Relaxed structures: CrPt3

In CrPt3, one Pt atom in 24 was replaced by Fe, Co or Ag. All runs used one cell of 32 atoms, in which the atoms and the lattice relaxed.

CrPt3 (Pm-3m), spin-polarized, relaxed in HSEsol:
{"group": "Pm-3m", "cell": {"a": 3.863}, "sites": [["Cr", "1a", 0, 0, 0], ["Pt", "3c", 0, 0.5, 0.5]]}

Fe substituting for Pt in CrPt3 (Pm-3m), 1 in 24, spin-polarized, relaxed in PBEsol:
{"group": "P4/mmm", "cell": {"a": 7.715, "c": 7.694}, "sites": [["Cr", "4j", 0.2512, 0.2512, 0], ["Cr", "4k", 0.2489, 0.2489, 0.5], ["Fe", "1a", 0, 0, 0], ["Pt", "1b", 0, 0, 0.5], ["Pt", "1c", 0.5, 0.5, 0], ["Pt", "1d", 0.5, 0.5, 0.5], ["Pt", "2e", 0, 0.5, 0.5], ["Pt", "2f", 0, 0.5, 0], ["Pt", "8s", 0, 0.2472, 0.2426], ["Pt", "8t", 0.2489, 0.5, 0.2506]]}

Fe substituting for Pt in CrPt3 (Pm-3m), 1 in 24, spin-polarized, relaxed in r2SCAN:
{"group": "P4/mmm", "cell": {"a": 7.81, "c": 7.736}, "sites": [["Cr", "4j", 0.256, 0.256, 0], ["Cr", "4k", 0.2476, 0.2476, 0.5], ["Fe", "1a", 0, 0, 0], ["Pt", "1b", 0, 0, 0.5], ["Pt", "1c", 0.5, 0.5, 0], ["Pt", "1d", 0.5, 0.5, 0.5], ["Pt", "2e", 0, 0.5, 0.5], ["Pt", "2f", 0, 0.5, 0], ["Pt", "8s", 0, 0.2469, 0.2403], ["Pt", "8t", 0.2485, 0.5, 0.2515]]}

Fe substituting for Pt in CrPt3 (Pm-3m), 1 in 24, spin-polarized, relaxed in HSEsol:
{"group": "P4/mmm", "cell": {"a": 7.742, "c": 7.712}, "sites": [["Cr", "4j", 0.2506, 0.2506, 0], ["Cr", "4k", 0.2492, 0.2492, 0.5], ["Fe", "1a", 0, 0, 0], ["Pt", "1b", 0, 0, 0.5], ["Pt", "1c", 0.5, 0.5, 0], ["Pt", "1d", 0.5, 0.5, 0.5], ["Pt", "2e", 0, 0.5, 0.5], ["Pt", "2f", 0, 0.5, 0], ["Pt", "8s", 0, 0.2473, 0.2417], ["Pt", "8t", 0.2484, 0.5, 0.2471]]}

Fe substituting for Pt in CrPt3 (Pm-3m), 1 in 24, spin-polarized, relaxed in HSE06:
{"group": "P4/mmm", "cell": {"a": 7.813, "c": 7.778}, "sites": [["Cr", "4j", 0.2508, 0.2508, 0], ["Cr", "4k", 0.2491, 0.2491, 0.5], ["Fe", "1a", 0, 0, 0], ["Pt", "1b", 0, 0, 0.5], ["Pt", "1c", 0.5, 0.5, 0], ["Pt", "1d", 0.5, 0.5, 0.5], ["Pt", "2e", 0, 0.5, 0.5], ["Pt", "2f", 0, 0.5, 0], ["Pt", "8s", 0, 0.2472, 0.2414], ["Pt", "8t", 0.2483, 0.5, 0.247]]}

Co substituting for Pt in CrPt3 (Pm-3m), 1 in 24, spin-polarized, relaxed in PBEsol (doubtful):
{"group": "P4/mmm", "cell": {"a": 7.708, "c": 7.689}, "sites": [["Co", "1a", 0, 0, 0], ["Cr", "4j", 0.2479, 0.2479, 0], ["Cr", "4k", 0.2488, 0.2488, 0.5], ["Pt", "1b", 0, 0, 0.5], ["Pt", "1c", 0.5, 0.5, 0], ["Pt", "1d", 0.5, 0.5, 0.5], ["Pt", "2e", 0, 0.5, 0.5], ["Pt", "2f", 0, 0.5, 0], ["Pt", "8s", 0, 0.2463, 0.2433], ["Pt", "8t", 0.2489, 0.5, 0.2499]]}

Co substituting for Pt in CrPt3 (Pm-3m), 1 in 24, spin-polarized, relaxed in r2SCAN (doubtful):
{"group": "P4/mmm", "cell": {"a": 7.775, "c": 7.769}, "sites": [["Co", "1a", 0, 0, 0], ["Cr", "4j", 0.2501, 0.2501, 0], ["Cr", "4k", 0.2487, 0.2487, 0.5], ["Pt", "1b", 0, 0, 0.5], ["Pt", "1c", 0.5, 0.5, 0], ["Pt", "1d", 0.5, 0.5, 0.5], ["Pt", "2e", 0, 0.5, 0.5], ["Pt", "2f", 0, 0.5, 0], ["Pt", "8s", 0, 0.2467, 0.2429], ["Pt", "8t", 0.2487, 0.5, 0.25]]}

Co substituting for Pt in CrPt3 (Pm-3m), 1 in 24, spin-polarized, relaxed in HSEsol (doubtful):
{"group": "P4/mmm", "cell": {"a": 7.733, "c": 7.711}, "sites": [["Co", "1a", 0, 0, 0], ["Cr", "4j", 0.2493, 0.2493, 0], ["Cr", "4k", 0.2492, 0.2492, 0.5], ["Pt", "1b", 0, 0, 0.5], ["Pt", "1c", 0.5, 0.5, 0], ["Pt", "1d", 0.5, 0.5, 0.5], ["Pt", "2e", 0, 0.5, 0.5], ["Pt", "2f", 0, 0.5, 0], ["Pt", "8s", 0, 0.2467, 0.2412], ["Pt", "8t", 0.2483, 0.5, 0.247]]}

Co substituting for Pt in CrPt3 (Pm-3m), 1 in 24, spin-polarized, relaxed in HSE06 (doubtful):
{"group": "P4/mmm", "cell": {"a": 7.804, "c": 7.775}, "sites": [["Co", "1a", 0, 0, 0], ["Cr", "4j", 0.2497, 0.2497, 0], ["Cr", "4k", 0.2492, 0.2492, 0.5], ["Pt", "1b", 0, 0, 0.5], ["Pt", "1c", 0.5, 0.5, 0], ["Pt", "1d", 0.5, 0.5, 0.5], ["Pt", "2e", 0, 0.5, 0.5], ["Pt", "2f", 0, 0.5, 0], ["Pt", "8s", 0, 0.2466, 0.2409], ["Pt", "8t", 0.2482, 0.5, 0.247]]}

Ag substituting for Pt in CrPt3 (Pm-3m), 1 in 24, spin-polarized, relaxed in PBEsol:
{"group": "P4/mmm", "cell": {"a": 7.733, "c": 7.734}, "sites": [["Ag", "1a", 0, 0, 0], ["Cr", "4j", 0.2538, 0.2538, 0], ["Cr", "4k", 0.2495, 0.2495, 0.5], ["Pt", "1b", 0, 0, 0.5], ["Pt", "1c", 0.5, 0.5, 0], ["Pt", "1d", 0.5, 0.5, 0.5], ["Pt", "2e", 0, 0.5, 0.5], ["Pt", "2f", 0, 0.5, 0], ["Pt", "8s", 0, 0.2504, 0.2505], ["Pt", "8t", 0.2496, 0.5, 0.2505]]}

Ag substituting for Pt in CrPt3 (Pm-3m), 1 in 24, spin-polarized, relaxed in r2SCAN:
{"group": "P4/mmm", "cell": {"a": 7.803, "c": 7.796}, "sites": [["Ag", "1a", 0, 0, 0], ["Cr", "4j", 0.253, 0.253, 0], ["Cr", "4k", 0.2498, 0.2498, 0.5], ["Pt", "1b", 0, 0, 0.5], ["Pt", "1c", 0.5, 0.5, 0], ["Pt", "1d", 0.5, 0.5, 0.5], ["Pt", "2e", 0, 0.5, 0.5], ["Pt", "2f", 0, 0.5, 0], ["Pt", "8s", 0, 0.2503, 0.251], ["Pt", "8t", 0.2497, 0.5, 0.2502]]}

Ag substituting for Pt in CrPt3 (Pm-3m), 1 in 24, spin-polarized, relaxed in HSEsol:
{"group": "P4/mmm", "cell": {"a": 7.742, "c": 7.768}, "sites": [["Ag", "1a", 0, 0, 0], ["Cr", "4j", 0.2511, 0.2511, 0], ["Cr", "4k", 0.2501, 0.2501, 0.5], ["Pt", "1b", 0, 0, 0.5], ["Pt", "1c", 0.5, 0.5, 0], ["Pt", "1d", 0.5, 0.5, 0.5], ["Pt", "2e", 0, 0.5, 0.5], ["Pt", "2f", 0, 0.5, 0], ["Pt", "8s", 0, 0.251, 0.2526], ["Pt", "8t", 0.25, 0.5, 0.2499]]}

Ag substituting for Pt in CrPt3 (Pm-3m), 1 in 24, spin-polarized, relaxed in HSE06 (doubtful):
{"group": "P4/mmm", "cell": {"a": 7.822, "c": 7.83}, "sites": [["Ag", "1a", 0, 0, 0], ["Cr", "4j", 0.2514, 0.2514, 0], ["Cr", "4k", 0.2503, 0.2503, 0.5], ["Pt", "1b", 0, 0, 0.5], ["Pt", "1c", 0.5, 0.5, 0], ["Pt", "1d", 0.5, 0.5, 0.5], ["Pt", "2e", 0, 0.5, 0.5], ["Pt", "2f", 0, 0.5, 0], ["Pt", "8s", 0, 0.2508, 0.2526], ["Pt", "8t", 0.2497, 0.5, 0.2503]]}
